Relaxed structures: SrScPd2Al

In SrScPd2Al, one Al atom in 5 was replaced by Ga, Sn or Pb. All runs used one cell of 25 atoms, in which the atoms and the lattice relaxed.

SrScPd2Al (I-4m2), relaxed in HSE06:
{"group": "I-4m2", "cell": {"a": 4.297, "c": 11.898}, "sites": [["Al", "2d", 0, 0.5, 0.75], ["Pd", "4e", 0, 0, 0.3814], ["Sc", "2c", 0, 0.5, 0.25], ["Sr", "2a", 0, 0, 0]]}

Ga substituting for Al in SrScPd2Al (I-4m2), 1 in 5, relaxed in r2SCAN:
{"group": "I-4", "cell": {"a": 9.578, "c": 11.826}, "sites": [["Al", "8g", 0.0982, 0.199, 0.7507], ["Ga", "2c", 0, 0.5, 0.25], ["Pd", "4e", 0, 0, 0.3818], ["Pd", "8g", 0.1017, 0.7038, 0.115], ["Pd", "8g", 0.102, 0.7007, 0.8809], ["Sc", "2d", 0, 0.5, 0.75], ["Sc", "8g", 0.0991, 0.2043, 0.2507], ["Sr", "2a", 0, 0, 0], ["Sr", "8g", 0.0992, 0.6988, 0.5002]]}

Ga substituting for Al in SrScPd2Al (I-4m2), 1 in 5, relaxed in PBEsol:
{"group": "I-4", "cell": {"a": 9.498, "c": 11.701}, "sites": [["Al", "8g", 0.0983, 0.1991, 0.7508], ["Ga", "2c", 0, 0.5, 0.25], ["Pd", "4e", 0, 0, 0.3828], ["Pd", "8g", 0.1013, 0.7033, 0.1144], ["Pd", "8g", 0.102, 0.7007, 0.8818], ["Sc", "2d", 0, 0.5, 0.75], ["Sc", "8g", 0.0991, 0.204, 0.2507], ["Sr", "2a", 0, 0, 0], ["Sr", "8g", 0.0993, 0.6989, 0.5002]]}

Ga substituting for Al in SrScPd2Al (I-4m2), 1 in 5, relaxed in HSE06:
{"group": "I-4", "cell": {"a": 9.585, "c": 11.931}, "sites": [["Al", "8g", 0.0982, 0.1992, 0.7506], ["Ga", "2c", 0, 0.5, 0.25], ["Pd", "4e", 0, 0, 0.381], ["Pd", "8g", 0.1019, 0.7007, 0.8802], ["Pd", "8g", 0.102, 0.7043, 0.1159], ["Sc", "2d", 0, 0.5, 0.75], ["Sc", "8g", 0.0992, 0.2039, 0.2507], ["Sr", "2a", 0, 0, 0], ["Sr", "8g", 0.0991, 0.6988, 0.5001]]}

Sn substituting for Al in SrScPd2Al (I-4m2), 1 in 5, relaxed in r2SCAN:
{"group": "I-4", "cell": {"a": 9.632, "c": 11.855}, "sites": [["Al", "8g", 0.098, 0.2005, 0.7506], ["Pd", "4e", 0, 0, 0.3824], ["Pd", "8g", 0.1024, 0.7008, 0.8808], ["Pd", "8g", 0.1067, 0.711, 0.1136], ["Sc", "2d", 0, 0.5, 0.75], ["Sc", "8g", 0.0995, 0.1996, 0.2506], ["Sn", "2c", 0, 0.5, 0.25], ["Sr", "2a", 0, 0, 0], ["Sr", "8g", 0.0986, 0.6982, 0.5001]]}

Sn substituting for Al in SrScPd2Al (I-4m2), 1 in 5, relaxed in PBEsol:
{"group": "I-4", "cell": {"a": 9.552, "c": 11.73}, "sites": [["Al", "8g", 0.0982, 0.2006, 0.7501], ["Pd", "4e", 0, 0, 0.3834], ["Pd", "8g", 0.1018, 0.7011, 0.8817], ["Pd", "8g", 0.1062, 0.7104, 0.1131], ["Sc", "2d", 0, 0.5, 0.75], ["Sc", "8g", 0.0996, 0.1993, 0.2505], ["Sn", "2c", 0, 0.5, 0.25], ["Sr", "2a", 0, 0, 0], ["Sr", "8g", 0.0985, 0.6982, 0.5]]}

Sn substituting for Al in SrScPd2Al (I-4m2), 1 in 5, relaxed in HSE06:
{"group": "I-4", "cell": {"a": 9.633, "c": 11.965}, "sites": [["Al", "8g", 0.0977, 0.2006, 0.7507], ["Pd", "4e", 0, 0, 0.3815], ["Pd", "8g", 0.1022, 0.7009, 0.8801], ["Pd", "8g", 0.1068, 0.7112, 0.1148], ["Sc", "2d", 0, 0.5, 0.75], ["Sc", "8g", 0.0995, 0.1996, 0.2507], ["Sn", "2c", 0, 0.5, 0.25], ["Sr", "2a", 0, 0, 0], ["Sr", "8g", 0.0985, 0.6979, 0.4998]]}

Pb substituting for Al in SrScPd2Al (I-4m2), 1 in 5, relaxed in r2SCAN:
{"group": "I-4", "cell": {"a": 9.647, "c": 11.886}, "sites": [["Al", "8g", 0.0979, 0.201, 0.749], ["Pb", "2c", 0, 0.5, 0.25], ["Pd", "4e", 0, 0, 0.3827], ["Pd", "8g", 0.1016, 0.7014, 0.8802], ["Pd", "8g", 0.1103, 0.7173, 0.1118], ["Sc", "2d", 0, 0.5, 0.75], ["Sc", "8g", 0.0994, 0.1988, 0.2509], ["Sr", "2a", 0, 0, 0], ["Sr", "8g", 0.0978, 0.698, 0.5004]]}

Pb substituting for Al in SrScPd2Al (I-4m2), 1 in 5, relaxed in PBEsol:
{"group": "I-4", "cell": {"a": 9.567, "c": 11.761}, "sites": [["Al", "8g", 0.0981, 0.2012, 0.7484], ["Pb", "2c", 0, 0.5, 0.25], ["Pd", "4e", 0, 0, 0.3838], ["Pd", "8g", 0.1009, 0.7017, 0.8812], ["Pd", "8g", 0.1099, 0.7166, 0.1115], ["Sc", "2d", 0, 0.5, 0.75], ["Sc", "8g", 0.0994, 0.1983, 0.2507], ["Sr", "2a", 0, 0, 0], ["Sr", "8g", 0.0978, 0.698, 0.5003]]}

Pb substituting for Al in SrScPd2Al (I-4m2), 1 in 5, relaxed in HSE06:
{"group": "I-4", "cell": {"a": 9.647, "c": 12.0}, "sites": [["Al", "8g", 0.0978, 0.2013, 0.7486], ["Pb", "2c", 0, 0.5, 0.25], ["Pd", "4e", 0, 0, 0.382], ["Pd", "8g", 0.101, 0.7017, 0.8797], ["Pd", "8g", 0.1106, 0.7177, 0.1134], ["Sc", "2d", 0, 0.5, 0.75], ["Sc", "8g", 0.0994, 0.1984, 0.2509], ["Sr", "2a", 0, 0, 0], ["Sr", "8g", 0.0976, 0.6978, 0.5]]}
